Relaxed structures: Cu9In2Ge

Biaxial strain was applied to Cu9In2Ge in the (110) plane. Positive strain is tensile. Indices refer to the conventional cell of the ordered crystal (P4/mmm). The atoms and the rest of the lattice relaxed, so that the only stress is the imposed one.

Cu9In2Ge (P4/mmm), relaxed in BEEF-vdW (VASP):
{"group": "P4/mmm", "cell": {"a": 3.868, "c": 11.44}, "sites": [["Cu", "1a", 0, 0, 0], ["Cu", "2e", 0, 0.5, 0.5], ["Cu", "2g", 0, 0, 0.3247], ["Cu", "4i", 0, 0.5, 0.1548], ["Ge", "1c", 0.5, 0.5, 0], ["In", "2h", 0.5, 0.5, 0.3286]]}

Cu9In2Ge (P4/mmm), relaxed in LDA (our DFT code):
{"group": "P4/mmm", "cell": {"a": 3.708, "c": 11.041}, "sites": [["Cu", "1a", 0, 0, 0], ["Cu", "2e", 0, 0.5, 0.5], ["Cu", "2g", 0, 0, 0.3255], ["Cu", "4i", 0, 0.5, 0.1556], ["Ge", "1c", 0.5, 0.5, 0], ["In", "2h", 0.5, 0.5, 0.3292]]}

Cu9In2Ge (P4/mmm), relaxed in HSE06 (our DFT code):
{"group": "P4/mmm", "cell": {"a": 3.827, "c": 11.284}, "sites": [["Cu", "1a", 0, 0, 0], ["Cu", "2e", 0, 0.5, 0.5], ["Cu", "2g", 0, 0, 0.3245], ["Cu", "4i", 0, 0.5, 0.1547], ["Ge", "1c", 0.5, 0.5, 0], ["In", "2h", 0.5, 0.5, 0.3287]]}

Cu9In2Ge (P4/mmm), relaxed in HISS+SOC (our DFT code):
{"group": "P4/mmm", "cell": {"a": 3.813, "c": 11.254}, "sites": [["Cu", "1a", 0, 0, 0], ["Cu", "2e", 0, 0.5, 0.5], ["Cu", "2g", 0, 0, 0.3243], ["Cu", "4i", 0, 0.5, 0.1545], ["Ge", "1c", 0.5, 0.5, 0], ["In", "2h", 0.5, 0.5, 0.3286]]}

Cu9In2Ge (P4/mmm), -1% biaxial strain in the (110) plane, relaxed in r2SCAN (our DFT code):
{"group": "Cmmm", "cell": {"a": 5.279, "b": 5.38, "c": 11.134}, "sites": [["Cu", "2a", 0, 0, 0], ["Cu", "4f", 0.25, 0.25, 0.5], ["Cu", "4k", 0, 0, 0.3252], ["Cu", "8m", 0.25, 0.25, 0.1552], ["Ge", "2b", 0, 0.5, 0], ["In", "4l", 0, 0.5, 0.3291]]}

Cu9In2Ge (P4/mmm), -1% biaxial strain in the (110) plane, relaxed in PBEsol (VASP):
{"group": "Cmmm", "cell": {"a": 5.261, "b": 5.359, "c": 11.08}, "sites": [["Cu", "2a", 0, 0, 0], ["Cu", "4f", 0.25, 0.25, 0.5], ["Cu", "4k", 0, 0, 0.3257], ["Cu", "8m", 0.25, 0.25, 0.1555], ["Ge", "2b", 0, 0.5, 0], ["In", "4l", 0, 0.5, 0.3291]]}

Cu9In2Ge (P4/mmm), -1% biaxial strain in the (110) plane, relaxed in BEEF-vdW (VASP):
{"group": "Cmmm", "cell": {"a": 5.415, "b": 5.519, "c": 11.324}, "sites": [["Cu", "2a", 0, 0, 0], ["Cu", "4f", 0.25, 0.25, 0.5], ["Cu", "4k", 0, 0, 0.3251], ["Cu", "8m", 0.25, 0.25, 0.1549], ["Ge", "2b", 0, 0.5, 0], ["In", "4l", 0, 0.5, 0.3287]]}

Cu9In2Ge (P4/mmm), -1% biaxial strain in the (110) plane, relaxed in LDA (our DFT code):
{"group": "Cmmm", "cell": {"a": 5.193, "b": 5.295, "c": 10.926}, "sites": [["Cu", "2a", 0, 0, 0], ["Cu", "4f", 0.25, 0.25, 0.5], ["Cu", "4k", 0, 0, 0.3259], ["Cu", "8m", 0.25, 0.25, 0.1557], ["Ge", "2b", 0, 0.5, 0], ["In", "4l", 0, 0.5, 0.3293]]}

Cu9In2Ge (P4/mmm), -1% biaxial strain in the (110) plane, relaxed in r2SCAN+SOC (our DFT code):
{"group": "Cmmm", "cell": {"a": 5.277, "b": 5.38, "c": 11.135}, "sites": [["Cu", "2a", 0, 0, 0], ["Cu", "4f", 0.25, 0.25, 0.5], ["Cu", "4k", 0, 0, 0.3253], ["Cu", "8m", 0.25, 0.25, 0.1552], ["Ge", "2b", 0, 0.5, 0], ["In", "4l", 0, 0.5, 0.3291]]}

Cu9In2Ge (P4/mmm), -1% biaxial strain in the (110) plane, relaxed in HSE06 (our DFT code):
{"group": "Cmmm", "cell": {"a": 5.357, "b": 5.456, "c": 11.175}, "sites": [["Cu", "2a", 0, 0, 0], ["Cu", "4f", 0.25, 0.25, 0.5], ["Cu", "4k", 0, 0, 0.3249], ["Cu", "8m", 0.25, 0.25, 0.1549], ["Ge", "2b", 0, 0.5, 0], ["In", "4l", 0, 0.5, 0.3289]]}

Cu9In2Ge (P4/mmm), -1% biaxial strain in the (110) plane, relaxed in HISS+SOC (our DFT code):
{"group": "Cmmm", "cell": {"a": 5.339, "b": 5.437, "c": 11.14}, "sites": [["Cu", "2a", 0, 0, 0], ["Cu", "4f", 0.25, 0.25, 0.5], ["Cu", "4k", 0, 0, 0.3247], ["Cu", "8m", 0.25, 0.25, 0.1547], ["Ge", "2b", 0, 0.5, 0], ["In", "4l", 0, 0.5, 0.3288]]}

Cu9In2Ge (P4/mmm), +1% biaxial strain in the (110) plane, relaxed in r2SCAN (our DFT code):
{"group": "Cmmm", "cell": {"a": 5.288, "b": 5.385, "c": 11.358}, "sites": [["Cu", "2a", 0, 0, 0], ["Cu", "4f", 0.25, 0.25, 0.5], ["Cu", "4k", 0, 0, 0.3244], ["Cu", "8m", 0.25, 0.25, 0.1549], ["Ge", "2b", 0, 0.5, 0], ["In", "4l", 0, 0.5, 0.3288]]}

Cu9In2Ge (P4/mmm), +1% biaxial strain in the (110) plane, relaxed in PBEsol (VASP):
{"group": "Cmmm", "cell": {"a": 5.269, "b": 5.367, "c": 11.304}, "sites": [["Cu", "2a", 0, 0, 0], ["Cu", "4f", 0.25, 0.25, 0.5], ["Cu", "4k", 0, 0, 0.325], ["Cu", "8m", 0.25, 0.25, 0.1553], ["Ge", "2b", 0, 0.5, 0], ["In", "4l", 0, 0.5, 0.3289]]}

Cu9In2Ge (P4/mmm), +1% biaxial strain in the (110) plane, relaxed in BEEF-vdW (VASP):
{"group": "Cmmm", "cell": {"a": 5.428, "b": 5.525, "c": 11.553}, "sites": [["Cu", "2a", 0, 0, 0], ["Cu", "4f", 0.25, 0.25, 0.5], ["Cu", "4k", 0, 0, 0.3245], ["Cu", "8m", 0.25, 0.25, 0.1547], ["Ge", "2b", 0, 0.5, 0], ["In", "4l", 0, 0.5, 0.3285]]}

Cu9In2Ge (P4/mmm), +1% biaxial strain in the (110) plane, relaxed in LDA (our DFT code):
{"group": "Cmmm", "cell": {"a": 5.2, "b": 5.298, "c": 11.147}, "sites": [["Cu", "2a", 0, 0, 0], ["Cu", "4f", 0.25, 0.25, 0.5], ["Cu", "4k", 0, 0, 0.325], ["Cu", "8m", 0.25, 0.25, 0.1554], ["Ge", "2b", 0, 0.5, 0], ["In", "4l", 0, 0.5, 0.3291]]}

Cu9In2Ge (P4/mmm), +1% biaxial strain in the (110) plane, relaxed in r2SCAN+SOC (our DFT code):
{"group": "Cmmm", "cell": {"a": 5.286, "b": 5.384, "c": 11.36}, "sites": [["Cu", "2a", 0, 0, 0], ["Cu", "4f", 0.25, 0.25, 0.5], ["Cu", "4k", 0, 0, 0.3245], ["Cu", "8m", 0.25, 0.25, 0.155], ["Ge", "2b", 0, 0.5, 0], ["In", "4l", 0, 0.5, 0.3289]]}

Cu9In2Ge (P4/mmm), +1% biaxial strain in the (110) plane, relaxed in HSE06 (our DFT code):
{"group": "Cmmm", "cell": {"a": 5.369, "b": 5.466, "c": 11.401}, "sites": [["Cu", "2a", 0, 0, 0], ["Cu", "4f", 0.25, 0.25, 0.5], ["Cu", "4k", 0, 0, 0.3241], ["Cu", "8m", 0.25, 0.25, 0.1545], ["Ge", "2b", 0, 0.5, 0], ["In", "4l", 0, 0.5, 0.3285]]}

Cu9In2Ge (P4/mmm), +1% biaxial strain in the (110) plane, relaxed in HISS+SOC (our DFT code):
{"group": "Cmmm", "cell": {"a": 5.353, "b": 5.447, "c": 11.365}, "sites": [["Cu", "2a", 0, 0, 0], ["Cu", "4f", 0.25, 0.25, 0.5], ["Cu", "4k", 0, 0, 0.3239], ["Cu", "8m", 0.25, 0.25, 0.1543], ["Ge", "2b", 0, 0.5, 0], ["In", "4l", 0, 0.5, 0.3284]]}

Cu9In2Ge (P4/mmm), +2% biaxial strain in the (110) plane, relaxed in r2SCAN (our DFT code):
{"group": "Cmmm", "cell": {"a": 5.246, "b": 5.439, "c": 11.471}, "sites": [["Cu", "2a", 0, 0, 0], ["Cu", "4f", 0.25, 0.25, 0.5], ["Cu", "4k", 0, 0, 0.3237], ["Cu", "8m", 0.25, 0.25, 0.1547], ["Ge", "2b", 0, 0.5, 0], ["In", "4l", 0, 0.5, 0.3287]]}

Cu9In2Ge (P4/mmm), +2% biaxial strain in the (110) plane, relaxed in PBEsol (VASP):
{"group": "Cmmm", "cell": {"a": 5.227, "b": 5.42, "c": 11.415}, "sites": [["Cu", "2a", 0, 0, 0], ["Cu", "4f", 0.25, 0.25, 0.5], ["Cu", "4k", 0, 0, 0.3245], ["Cu", "8m", 0.25, 0.25, 0.1552], ["Ge", "2b", 0, 0.5, 0], ["In", "4l", 0, 0.5, 0.3288]]}

Cu9In2Ge (P4/mmm), +2% biaxial strain in the (110) plane, relaxed in BEEF-vdW (VASP):
{"group": "Cmmm", "cell": {"a": 5.383, "b": 5.579, "c": 11.667}, "sites": [["Cu", "2a", 0, 0, 0], ["Cu", "4f", 0.25, 0.25, 0.5], ["Cu", "4k", 0, 0, 0.3241], ["Cu", "8m", 0.25, 0.25, 0.1546], ["Ge", "2b", 0, 0.5, 0], ["In", "4l", 0, 0.5, 0.3284]]}

Cu9In2Ge (P4/mmm), +2% biaxial strain in the (110) plane, relaxed in LDA (our DFT code):
{"group": "Cmmm", "cell": {"a": 5.155, "b": 5.351, "c": 11.257}, "sites": [["Cu", "2a", 0, 0, 0], ["Cu", "4f", 0.25, 0.25, 0.5], ["Cu", "4k", 0, 0, 0.3244], ["Cu", "8m", 0.25, 0.25, 0.1553], ["Ge", "2b", 0, 0.5, 0], ["In", "4l", 0, 0.5, 0.329]]}

Cu9In2Ge (P4/mmm), +2% biaxial strain in the (110) plane, relaxed in r2SCAN+SOC (our DFT code):
{"group": "Cmmm", "cell": {"a": 5.245, "b": 5.437, "c": 11.473}, "sites": [["Cu", "2a", 0, 0, 0], ["Cu", "4f", 0.25, 0.25, 0.5], ["Cu", "4k", 0, 0, 0.3238], ["Cu", "8m", 0.25, 0.25, 0.1548], ["Ge", "2b", 0, 0.5, 0], ["In", "4l", 0, 0.5, 0.3288]]}

Cu9In2Ge (P4/mmm), +2% biaxial strain in the (110) plane, relaxed in HSE06 (our DFT code):
{"group": "Cmmm", "cell": {"a": 5.326, "b": 5.52, "c": 11.514}, "sites": [["Cu", "2a", 0, 0, 0], ["Cu", "4f", 0.25, 0.25, 0.5], ["Cu", "4k", 0, 0, 0.3236], ["Cu", "8m", 0.25, 0.25, 0.1543], ["Ge", "2b", 0, 0.5, 0], ["In", "4l", 0, 0.5, 0.3283]]}

Cu9In2Ge (P4/mmm), +2% biaxial strain in the (110) plane, relaxed in HISS+SOC (our DFT code):
{"group": "Cmmm", "cell": {"a": 5.314, "b": 5.501, "c": 11.478}, "sites": [["Cu", "2a", 0, 0, 0], ["Cu", "4f", 0.25, 0.25, 0.5], ["Cu", "4k", 0, 0, 0.3235], ["Cu", "8m", 0.25, 0.25, 0.1541], ["Ge", "2b", 0, 0.5, 0], ["In", "4l", 0, 0.5, 0.3283]]}

Cu9In2Ge (P4/mmm), +2% biaxial strain in the (110) plane, other dimensions held, relaxed in r2SCAN (our DFT code):
{"group": "Cmmm", "cell": {"a": 5.332, "b": 5.439, "c": 11.471}, "sites": [["Cu", "2a", 0, 0, 0], ["Cu", "4f", 0.25, 0.25, 0.5], ["Cu", "4k", 0, 0, 0.3237], ["Cu", "8m", 0.25, 0.25, 0.1546], ["Ge", "2b", 0, 0.5, 0], ["In", "4l", 0, 0.5, 0.3287]]}

Cu9In2Ge (P4/mmm), +2% biaxial strain in the (110) plane, other dimensions held, relaxed in PBEsol (VASP):
{"group": "Cmmm", "cell": {"a": 5.314, "b": 5.42, "c": 11.415}, "sites": [["Cu", "2a", 0, 0, 0], ["Cu", "4f", 0.25, 0.25, 0.5], ["Cu", "4k", 0, 0, 0.3244], ["Cu", "8m", 0.25, 0.25, 0.155], ["Ge", "2b", 0, 0.5, 0], ["In", "4l", 0, 0.5, 0.3288]]}

Cu9In2Ge (P4/mmm), +2% biaxial strain in the (110) plane, other dimensions held, relaxed in BEEF-vdW (VASP):
{"group": "Cmmm", "cell": {"a": 5.47, "b": 5.579, "c": 11.667}, "sites": [["Cu", "2a", 0, 0, 0], ["Cu", "4f", 0.25, 0.25, 0.5], ["Cu", "4k", 0, 0, 0.324], ["Cu", "8m", 0.25, 0.25, 0.1544], ["Ge", "2b", 0, 0.5, 0], ["In", "4l", 0, 0.5, 0.3285]]}

Cu9In2Ge (P4/mmm), +2% biaxial strain in the (110) plane, other dimensions held, relaxed in LDA (our DFT code):
{"group": "Cmmm", "cell": {"a": 5.246, "b": 5.351, "c": 11.257}, "sites": [["Cu", "2a", 0, 0, 0], ["Cu", "4f", 0.25, 0.25, 0.5], ["Cu", "4k", 0, 0, 0.3244], ["Cu", "8m", 0.25, 0.25, 0.1551], ["Ge", "2b", 0, 0.5, 0], ["In", "4l", 0, 0.5, 0.329]]}

Cu9In2Ge (P4/mmm), +2% biaxial strain in the (110) plane, other dimensions held, relaxed in r2SCAN+SOC (our DFT code):
{"group": "Cmmm", "cell": {"a": 5.33, "b": 5.437, "c": 11.473}, "sites": [["Cu", "2a", 0, 0, 0], ["Cu", "4f", 0.25, 0.25, 0.5], ["Cu", "4k", 0, 0, 0.3237], ["Cu", "8m", 0.25, 0.25, 0.1546], ["Ge", "2b", 0, 0.5, 0], ["In", "4l", 0, 0.5, 0.3288]]}

Cu9In2Ge (P4/mmm), +2% biaxial strain in the (110) plane, other dimensions held, relaxed in HSE06 (our DFT code):
{"group": "Cmmm", "cell": {"a": 5.411, "b": 5.52, "c": 11.514}, "sites": [["Cu", "2a", 0, 0, 0], ["Cu", "4f", 0.25, 0.25, 0.5], ["Cu", "4k", 0, 0, 0.3234], ["Cu", "8m", 0.25, 0.25, 0.1541], ["Ge", "2b", 0, 0.5, 0], ["In", "4l", 0, 0.5, 0.3284]]}

Cu9In2Ge (P4/mmm), +2% biaxial strain in the (110) plane, other dimensions held, relaxed in HISS+SOC (our DFT code):
{"group": "Cmmm", "cell": {"a": 5.393, "b": 5.501, "c": 11.478}, "sites": [["Cu", "2a", 0, 0, 0], ["Cu", "4f", 0.25, 0.25, 0.5], ["Cu", "4k", 0, 0, 0.3233], ["Cu", "8m", 0.25, 0.25, 0.1539], ["Ge", "2b", 0, 0.5, 0], ["In", "4l", 0, 0.5, 0.3283]]}
